Relaxed structures: Pt9InSn2

In Pt9InSn2, one Pt atom in 36 (site 3 of 4) was replaced by Al, Ir or Au. All runs used one cell of 48 atoms, in which the atoms and the lattice relaxed.

Pt9InSn2 (P4/mmm), relaxed in r2SCAN:
{"group": "P4/mmm", "cell": {"a": 4.021, "c": 12.058}, "sites": [["In", "1c", 0.5, 0.5, 0], ["Pt", "1a", 0, 0, 0], ["Pt", "2e", 0, 0.5, 0.5], ["Pt", "2g", 0, 0, 0.3343], ["Pt", "4i", 0, 0.5, 0.1669], ["Sn", "2h", 0.5, 0.5, 0.3309]]}

Pt9InSn2 (P4/mmm), relaxed in PBEsol:
{"group": "P4/mmm", "cell": {"a": 4.002, "c": 11.998}, "sites": [["In", "1c", 0.5, 0.5, 0], ["Pt", "1a", 0, 0, 0], ["Pt", "2e", 0, 0.5, 0.5], ["Pt", "2g", 0, 0, 0.3342], ["Pt", "4i", 0, 0.5, 0.1668], ["Sn", "2h", 0.5, 0.5, 0.331]]}

Al substituting for Pt (site 3 of 4) in Pt9InSn2 (P4/mmm), 1 in 36, relaxed in r2SCAN:
{"group": "I4mm", "cell": {"a": 8.07, "c": 23.97}, "sites": [["Al", "2a", 0, 0, 0.1662], ["In", "8c", 0.2473, 0.2473, 0.0002], ["Pt", "2a", 0, 0, 0.0021], ["Pt", "2a", 0, 0, 0.3305], ["Pt", "2a", 0, 0, 0.5001], ["Pt", "2a", 0, 0, 0.6675], ["Pt", "2a", 0, 0, 0.8326], ["Pt", "4b", 0, 0.5, 0.167], ["Pt", "4b", 0, 0.5, 0.3329], ["Pt", "4b", 0, 0.5, 0.4998], ["Pt", "8d", 0, 0.2446, 0.2444], ["Pt", "8d", 0, 0.2451, 0.0887], ["Pt", "8d", 0, 0.2493, 0.4171], ["Pt", "8d", 0, 0.2493, 0.9159], ["Pt", "8d", 0, 0.2526, 0.5823], ["Pt", "8d", 0, 0.2529, 0.7513], ["Sn", "8c", 0.2399, 0.2399, 0.6656], ["Sn", "8c", 0.248, 0.248, 0.3349]]}

Al substituting for Pt (site 3 of 4) in Pt9InSn2 (P4/mmm), 1 in 36, relaxed in PBEsol:
{"group": "I4mm", "cell": {"a": 8.03, "c": 23.862}, "sites": [["Al", "2a", 0, 0, 0.1661], ["In", "8c", 0.2474, 0.2474, 0.0002], ["Pt", "2a", 0, 0, 0.0019], ["Pt", "2a", 0, 0, 0.3308], ["Pt", "2a", 0, 0, 0.5001], ["Pt", "2a", 0, 0, 0.6674], ["Pt", "2a", 0, 0, 0.8327], ["Pt", "4b", 0, 0.5, 0.167], ["Pt", "4b", 0, 0.5, 0.3331], ["Pt", "4b", 0, 0.5, 0.4998], ["Pt", "8d", 0, 0.2453, 0.2449], ["Pt", "8d", 0, 0.2457, 0.0881], ["Pt", "8d", 0, 0.2492, 0.4171], ["Pt", "8d", 0, 0.2493, 0.916], ["Pt", "8d", 0, 0.2524, 0.5823], ["Pt", "8d", 0, 0.2527, 0.7512], ["Sn", "8c", 0.2404, 0.2404, 0.6656], ["Sn", "8c", 0.248, 0.248, 0.3348]]}

Ir substituting for Pt (site 3 of 4) in Pt9InSn2 (P4/mmm), 1 in 36, relaxed in r2SCAN:
{"group": "I4mm", "cell": {"a": 8.032, "c": 24.139}, "sites": [["In", "8c", 0.2499, 0.2499, 0.5001], ["Ir", "2a", 0, 0, 0.1671], ["Pt", "2a", 0, 0, 0.0001], ["Pt", "2a", 0, 0, 0.3328], ["Pt", "2a", 0, 0, 0.5003], ["Pt", "2a", 0, 0, 0.6671], ["Pt", "2a", 0, 0, 0.8325], ["Pt", "4b", 0, 0.5, 0.0001], ["Pt", "4b", 0, 0.5, 0.1671], ["Pt", "4b", 0, 0.5, 0.3327], ["Pt", "8d", 0, 0.2494, 0.2496], ["Pt", "8d", 0, 0.2496, 0.0838], ["Pt", "8d", 0, 0.2498, 0.9165], ["Pt", "8d", 0, 0.2498, 0.4166], ["Pt", "8d", 0, 0.2499, 0.5837], ["Pt", "8d", 0, 0.2501, 0.7497], ["Sn", "8c", 0.248, 0.248, 0.1655], ["Sn", "8c", 0.2498, 0.2498, 0.8345]]}

Ir substituting for Pt (site 3 of 4) in Pt9InSn2 (P4/mmm), 1 in 36, relaxed in PBEsol:
{"group": "I4mm", "cell": {"a": 7.993, "c": 24.019}, "sites": [["In", "8c", 0.2498, 0.2498, 0.5001], ["Ir", "2a", 0, 0, 0.167], ["Pt", "2a", 0, 0, 0.3329], ["Pt", "2a", 0, 0, 0.5002], ["Pt", "2a", 0, 0, 0.6671], ["Pt", "2a", 0, 0, 0.8326], ["Pt", "2a", 0, 0, 0], ["Pt", "4b", 0, 0.5, 0.0001], ["Pt", "4b", 0, 0.5, 0.167], ["Pt", "4b", 0, 0.5, 0.3328], ["Pt", "8d", 0, 0.2494, 0.2497], ["Pt", "8d", 0, 0.2496, 0.0836], ["Pt", "8d", 0, 0.2498, 0.9166], ["Pt", "8d", 0, 0.2499, 0.4166], ["Pt", "8d", 0, 0.2499, 0.5837], ["Pt", "8d", 0, 0.2501, 0.7497], ["Sn", "8c", 0.248, 0.248, 0.1656], ["Sn", "8c", 0.2498, 0.2498, 0.8344]]}

Au substituting for Pt (site 3 of 4) in Pt9InSn2 (P4/mmm), 1 in 36, relaxed in r2SCAN:
{"group": "I4mm", "cell": {"a": 8.06, "c": 24.094}, "sites": [["Au", "2a", 0, 0, 0.1671], ["In", "8c", 0.2492, 0.2492, 0.9998], ["Pt", "2a", 0, 0, 0.0002], ["Pt", "2a", 0, 0, 0.3327], ["Pt", "2a", 0, 0, 0.4998], ["Pt", "2a", 0, 0, 0.6672], ["Pt", "2a", 0, 0, 0.833], ["Pt", "4b", 0, 0.5, 0.1672], ["Pt", "4b", 0, 0.5, 0.3332], ["Pt", "4b", 0, 0.5, 0.4997], ["Pt", "8d", 0, 0.2499, 0.9162], ["Pt", "8d", 0, 0.2499, 0.4167], ["Pt", "8d", 0, 0.2503, 0.7506], ["Pt", "8d", 0, 0.2504, 0.5828], ["Pt", "8d", 0, 0.2507, 0.0837], ["Pt", "8d", 0, 0.2508, 0.25], ["Sn", "8c", 0.2456, 0.2456, 0.6654], ["Sn", "8c", 0.2493, 0.2493, 0.3348]]}

Au substituting for Pt (site 3 of 4) in Pt9InSn2 (P4/mmm), 1 in 36, relaxed in PBEsol:
{"group": "I4mm", "cell": {"a": 8.02, "c": 23.975}, "sites": [["Au", "2a", 0, 0, 0.167], ["In", "8c", 0.2493, 0.2493, 0.9998], ["Pt", "2a", 0, 0, 0.0002], ["Pt", "2a", 0, 0, 0.3327], ["Pt", "2a", 0, 0, 0.4999], ["Pt", "2a", 0, 0, 0.6671], ["Pt", "2a", 0, 0, 0.833], ["Pt", "4b", 0, 0.5, 0.1671], ["Pt", "4b", 0, 0.5, 0.3332], ["Pt", "4b", 0, 0.5, 0.4997], ["Pt", "8d", 0, 0.2499, 0.4168], ["Pt", "8d", 0, 0.2499, 0.9164], ["Pt", "8d", 0, 0.2502, 0.7505], ["Pt", "8d", 0, 0.2503, 0.5828], ["Pt", "8d", 0, 0.2507, 0.0836], ["Pt", "8d", 0, 0.2508, 0.2499], ["Sn", "8c", 0.246, 0.246, 0.6654], ["Sn", "8c", 0.2494, 0.2494, 0.3347]]}
